Relaxed structures: BaAgI3

Films of BaAgI3 with (001) faces were cut to different thicknesses. Each has the bulk's composition, and bare surfaces. Indices refer to the conventional cell of the ordered crystal (C2/m). The in-plane lattice was held at the bulk's, and all atoms relaxed.

BaAgI3 (C2/m), relaxed in HSE06:
{"group": "C2/m", "cell": {"a": 15.329, "b": 10.73, "c": 5.117, "beta": 90.73}, "sites": [["Ag", "4g", 0, 0.1927, 0], ["Ba", "4i", 0.2411, 0.5, 0.7581], ["I", "4i", 0.104, 0, 0.7416], ["I", "8j", 0.1446, 0.3082, 0.2483]]}

BaAgI3 (C2/m), relaxed in r2SCAN+D4:
{"group": "C2/m", "cell": {"a": 15.032, "b": 10.739, "c": 5.055, "beta": 90.43}, "sites": [["Ag", "4g", 0, 0.1917, 0], ["Ba", "4i", 0.2371, 0.5, 0.2333], ["I", "4i", 0.1048, 0, 0.2626], ["I", "8j", 0.1413, 0.3072, 0.7375]]}

The (001) surface of BaAgI3 (C2/m), 5.1 Å film, relaxed in HSE06:
10
Lattice="9.3559 -0.0707 0 -3.1436 8.8122 0 0 0 15.701" pbc="T T F"
I -2.206 8.146 5.715
I -0.116 3.574 6.453
I 2.799 7.676 6.453
Ba 6.374 2.049 7.796
Ag 0.903 1.304 7.851
Ba -0.192 6.715 7.905
Ag 5.278 7.46 7.851
I 3.382 1.087 9.248
I 6.298 5.19 9.248
I 8.387 0.618 9.986

The (001) surface of BaAgI3 (C2/m), 5.1 Å film, relaxed in PBEsol:
10
Lattice="9.0208 0.0001 0 -2.9665 8.5191 0 0 0 15.701" pbc="T T F"
I -2.022 7.848 5.717
I 0.006 3.496 6.464
I 2.755 7.364 6.464
Ba 6.177 2.021 7.648
Ag 0.835 1.207 7.851
Ag 5.189 7.334 7.851
Ba -0.152 6.519 8.053
I 3.27 1.176 9.237
I 6.019 5.045 9.237
I 8.047 0.692 9.984

The (001) surface of BaAgI3 (C2/m), 5.1 Å film, relaxed in r2SCAN:
10
Lattice="9.3097 -0.0019 0 -3.0634 8.7912 0 0 0 15.701" pbc="T T F"
I -2.089 8.099 5.679
I -0.057 3.557 6.469
I 2.869 7.673 6.469
Ba 6.334 2.113 7.746
Ag 0.843 1.219 7.851
Ag 5.372 7.592 7.851
Ba -0.118 6.698 7.955
I 3.347 1.138 9.232
I 6.272 5.255 9.232
I 8.305 0.712 10.022

The (001) surface of BaAgI3 (C2/m), 10.2 Å film, relaxed in HSE06:
20
Lattice="9.3559 -0.0707 0 -3.1436 8.8122 0 0 0 20.7801" pbc="T T F"
I 9.217 0.028 5.446
I -0.942 4.503 5.994
I 1.65 8.15 5.994
Ba 5.67 2.549 6.958
Ag 0.26 2.317 7.24
Ag 4.11 7.734 7.24
Ba -1.302 7.504 7.827
I 2.684 2.006 8.566
I 5.2 5.547 8.566
I 7.592 1.183 9.347
I -1.426 7.592 11.433
I 0.965 3.227 12.214
I 3.482 6.768 12.214
Ba 7.468 1.271 12.953
Ag 2.056 1.041 13.541
Ag 5.905 6.458 13.541
Ba 0.496 6.226 13.822
I 4.516 0.624 14.786
I 7.108 4.272 14.786
I -3.051 8.747 15.334

The (001) surface of BaAgI3 (C2/m), 10.2 Å film, relaxed in PBEsol:
20
Lattice="9.0208 0.0001 0 -2.9665 8.5191 0 0 0 20.7801" pbc="T T F"
I 8.741 0.199 5.548
I -0.7 4.394 6.072
I 1.675 7.735 6.072
Ba 5.719 2.347 6.874
Ag 0.378 2.256 7.415
Ag 4.048 7.42 7.415
Ba -1.247 7.297 7.892
I 2.788 1.946 8.64
I 5.134 5.246 8.64
I 7.506 1.077 9.37
I -1.496 7.474 11.41
I 0.876 3.305 12.14
I 3.222 6.605 12.14
Ba 7.256 1.254 12.889
Ag 1.962 1.131 13.365
Ag 5.631 6.295 13.365
Ba 0.291 6.204 13.907
I 4.335 0.816 14.708
I 6.71 4.157 14.708
I -2.731 8.352 15.232

The (001) surface of BaAgI3 (C2/m), 10.2 Å film, relaxed in r2SCAN:
20
Lattice="9.3097 -0.0019 0 -3.0634 8.7912 0 0 0 20.7801" pbc="T T F"
I 9.087 0.156 5.499
I -0.785 4.486 6.026
I 1.752 8.055 6.026
Ba 5.797 2.494 6.89
Ag 0.333 2.305 7.369
Ag 4.179 7.717 7.369
Ba -1.234 7.491 7.825
I 2.802 1.992 8.587
I 5.286 5.488 8.587
I 7.649 1.178 9.382
I -1.449 7.644 11.398
I 0.914 3.334 12.193
I 3.398 6.83 12.193
Ba 7.434 1.331 12.955
Ag 2.021 1.105 13.412
Ag 5.868 6.518 13.412
Ba 0.403 6.328 13.89
I 4.449 0.767 14.754
I 6.985 4.336 14.754
I -2.887 8.666 15.281

The (001) surface of BaAgI3 (C2/m), 15.2 Å film, relaxed in HSE06:
30
Lattice="9.3559 -0.0707 0 -3.1436 8.8122 0 0 0 25.8593" pbc="T T F"
I -1.916 7.94 6.272
I -0.019 3.855 6.449
I 2.565 7.492 6.449
Ba 6.365 2.055 6.996
Ag 1.11 1.612 7.686
Ag 5.055 7.163 7.686
Ba 0.008 6.573 8.859
I 3.643 1.452 9.074
I 6.039 4.824 9.074
I 8.149 0.787 9.428
I 0.095 3.992 11.61
I 2.474 7.339 11.61
I -1.806 7.862 11.644
Ba 6.012 2.306 11.767
Ag 1.17 1.712 12.93
Ag 4.98 7.074 12.93
Ba 0.138 6.48 14.092
I 7.956 0.924 14.216
I 3.677 1.447 14.249
I 6.055 4.794 14.249
I -1.999 7.999 16.431
I 0.111 3.962 16.786
I 2.507 7.334 16.786
Ba 6.143 2.213 17
Ag 1.095 1.623 18.173
Ag 5.04 7.174 18.173
Ba -0.214 6.731 18.863
I 3.585 1.294 19.411
I 6.169 4.93 19.411
I 8.066 0.846 19.587

The (001) surface of BaAgI3 (C2/m), 15.2 Å film, relaxed in PBEsol:
30
Lattice="9.0208 0.0001 0 -2.9665 8.5191 0 0 0 25.8593" pbc="T T F"
I -1.802 7.691 6.267
I 0.037 3.78 6.473
I 2.497 7.241 6.473
Ba 6.169 2.027 7.035
Ag 1.025 1.557 7.747
Ag 4.921 7.039 7.747
Ba 0.045 6.379 8.885
I 3.484 1.443 9.122
I 5.838 4.755 9.122
I 7.881 0.81 9.501
I 0.109 3.856 11.575
I 2.448 7.148 11.575
I -1.678 7.603 11.667
Ba 5.753 2.322 11.769
Ag 1.14 1.667 12.93
Ag 4.855 6.894 12.93
Ba 0.241 6.239 14.09
I 7.673 0.958 14.192
I 3.547 1.413 14.285
I 5.886 4.705 14.285
I -1.887 7.752 16.359
I 0.157 3.807 16.737
I 2.511 7.119 16.737
Ba 5.95 2.182 16.974
Ag 1.073 1.523 18.112
Ag 4.969 7.005 18.112
Ba -0.174 6.535 18.824
I 3.498 1.32 19.386
I 5.958 4.782 19.386
I 7.796 0.87 19.593

The (001) surface of BaAgI3 (C2/m), 15.2 Å film, relaxed in r2SCAN:
30
Lattice="9.3097 -0.0019 0 -3.0634 8.7912 0 0 0 25.8593" pbc="T T F"
I -1.876 7.947 6.278
I 0.005 3.858 6.462
I 2.604 7.516 6.462
Ba 6.326 2.118 7.005
Ag 1.066 1.609 7.749
Ag 5.077 7.253 7.749
Ba 0.062 6.57 8.864
I 3.596 1.502 9.11
I 6.01 4.9 9.11
I 8.096 0.86 9.474
I 0.146 3.975 11.58
I 2.54 7.344 11.58
I -1.728 7.842 11.657
Ba 5.936 2.396 11.776
Ag 1.161 1.698 12.93
Ag 5.024 7.135 12.93
Ba 0.249 6.437 14.083
I 7.913 0.991 14.202
I 3.645 1.489 14.279
I 6.039 4.858 14.279
I -1.912 7.973 16.385
I 0.175 3.933 16.75
I 2.589 7.331 16.75
Ba 6.123 2.263 16.995
Ag 1.107 1.58 18.11
Ag 5.119 7.224 18.11
Ba -0.141 6.715 18.854
I 3.58 1.317 19.397
I 6.18 4.975 19.397
I 8.06 0.886 19.581

The (001) surface of BaAgI3 (C2/m), 20.3 Å film, relaxed in HSE06:
40
Lattice="9.3559 -0.0707 0 -3.1436 8.8122 0 0 0 30.9384" pbc="T T F"
I -1.917 7.941 6.262
I -0.019 3.854 6.439
I 2.566 7.492 6.439
Ba 6.362 2.057 6.985
Ag 1.121 1.615 7.672
Ag 5.056 7.152 7.672
Ba 0.006 6.574 8.847
I 3.646 1.455 9.067
I 6.037 4.819 9.067
I 8.155 0.783 9.41
I 0.07 4.02 11.613
I 2.439 7.354 11.613
I -1.802 7.859 11.619
Ba 6.05 2.278 11.761
Ag 1.15 1.721 12.855
Ag 4.965 7.089 12.855
I 8.017 0.881 14.224
I 3.642 1.448 14.207
I 6.042 4.826 14.207
Ba 0.094 6.511 14.151
I 0.092 3.971 16.731
I 2.493 7.349 16.731
I -1.882 7.916 16.715
Ba 6.041 2.285 16.787
Ag 1.169 1.708 18.083
Ag 4.984 7.076 18.083
Ba 0.084 6.518 19.177
I 7.937 0.938 19.319
I 3.696 1.443 19.326
I 6.065 4.776 19.326
I -2.02 8.014 21.528
I 0.098 3.977 21.872
I 2.488 7.341 21.872
Ba 6.128 2.223 22.091
Ag 1.079 1.645 23.266
Ag 5.014 7.181 23.266
Ba -0.228 6.74 23.953
I 3.569 1.305 24.5
I 6.154 4.942 24.5
I 8.052 0.856 24.676

The (001) surface of BaAgI3 (C2/m), 20.3 Å film, relaxed in PBEsol:
40
Lattice="9.0208 0.0001 0 -2.9665 8.5191 0 0 0 30.9384" pbc="T T F"
I -1.789 7.682 6.257
I 0.05 3.766 6.464
I 2.514 7.234 6.464
Ba 6.169 2.027 7.022
Ag 1.056 1.549 7.737
Ag 4.939 7.012 7.737
Ba 0.058 6.37 8.868
I 3.503 1.436 9.126
I 5.85 4.738 9.126
I 7.892 0.802 9.475
I 0.088 3.884 11.59
I 2.416 7.159 11.59
I -1.677 7.603 11.629
Ba 5.817 2.277 11.789
Ag 1.105 1.663 12.872
Ag 4.847 6.929 12.872
Ba 0.174 6.287 14.143
I 3.502 1.416 14.248
I 5.869 4.747 14.248
I 7.741 0.91 14.261
I 0.111 3.825 16.69
I 2.478 7.156 16.69
I -1.761 7.662 16.677
Ba 5.806 2.285 16.796
Ag 1.133 1.643 18.067
Ag 4.875 6.909 18.067
Ba 0.162 6.295 19.149
I 7.657 0.969 19.309
I 3.564 1.413 19.348
I 5.892 4.689 19.348
I -1.912 7.77 21.464
I 0.13 3.834 21.813
I 2.476 7.136 21.813
Ba 5.922 2.202 22.07
Ag 1.041 1.56 23.202
Ag 4.924 7.023 23.202
Ba -0.189 6.545 23.916
I 3.465 1.338 24.475
I 5.93 4.806 24.475
I 7.769 0.89 24.682

The (001) surface of BaAgI3 (C2/m), 20.3 Å film, relaxed in r2SCAN:
40
Lattice="9.3097 -0.0019 0 -3.0634 8.7912 0 0 0 30.9384" pbc="T T F"
I -1.863 7.938 6.266
I 0.013 3.849 6.452
I 2.616 7.511 6.452
Ba 6.325 2.119 6.991
Ag 1.087 1.602 7.733
Ag 5.091 7.236 7.733
Ba 0.073 6.562 8.852
I 3.607 1.501 9.105
I 6.015 4.889 9.105
I 8.104 0.855 9.451
I 0.114 4.008 11.594
I 2.499 7.364 11.594
I -1.728 7.842 11.622
Ba 5.986 2.36 11.782
Ag 1.131 1.704 12.852
Ag 5.01 7.161 12.852
Ba 0.178 6.488 14.148
I 7.976 0.946 14.236
I 3.598 1.488 14.238
I 6.025 4.902 14.238
I 0.145 3.942 16.701
I 2.572 7.356 16.701
I -1.807 7.898 16.702
Ba 5.991 2.356 16.79
Ag 1.16 1.683 18.087
Ag 5.038 7.14 18.087
Ba 0.183 6.484 19.157
I 7.898 1.001 19.317
I 3.671 1.48 19.344
I 6.055 4.836 19.344
I -1.935 7.989 21.487
I 0.154 3.955 21.834
I 2.562 7.343 21.834
Ba 6.097 2.282 22.087
Ag 1.078 1.608 23.206
Ag 5.082 7.242 23.206
Ba -0.156 6.725 23.947
I 3.553 1.333 24.486
I 6.156 4.995 24.486
I 8.033 0.905 24.673

The (001) surface of BaAgI3 (C2/m), 20.3 Å film, relaxed in r2SCAN+D4:
40
Lattice="9.237 0.0235 0 -3.0155 8.731 0 0 0 30.9384" pbc="T T F"
I -1.853 7.905 6.304
I -0.003 3.849 6.484
I 2.586 7.492 6.484
Ba 6.24 2.153 7.029
Ag 1.051 1.615 7.795
Ag 5.042 7.231 7.795
Ba 0.08 6.531 8.88
I 3.552 1.529 9.167
I 5.946 4.897 9.167
I 8.009 0.896 9.497
I 0.117 3.994 11.593
I 2.488 7.33 11.593
I -1.704 7.799 11.636
Ba 5.909 2.389 11.817
Ag 1.12 1.708 12.865
Ag 4.977 7.135 12.865
Ba 0.202 6.444 14.143
I 7.905 0.97 14.249
I 3.558 1.498 14.272
I 5.977 4.902 14.272
I 0.168 3.907 16.667
I 2.587 7.311 16.667
I -1.76 7.839 16.69
Ba 5.943 2.364 16.795
Ag 1.169 1.673 18.074
Ag 5.026 7.1 18.074
Ba 0.236 6.42 19.122
I 7.849 1.01 19.302
I 3.657 1.478 19.345
I 6.028 4.814 19.345
I -1.864 7.912 21.442
I 0.2 3.912 21.772
I 2.593 7.28 21.772
Ba 6.066 2.277 22.058
Ag 1.103 1.578 23.143
Ag 5.094 7.194 23.143
Ba -0.095 6.656 23.909
I 3.56 1.317 24.455
I 6.149 4.96 24.455
I 7.998 0.904 24.634
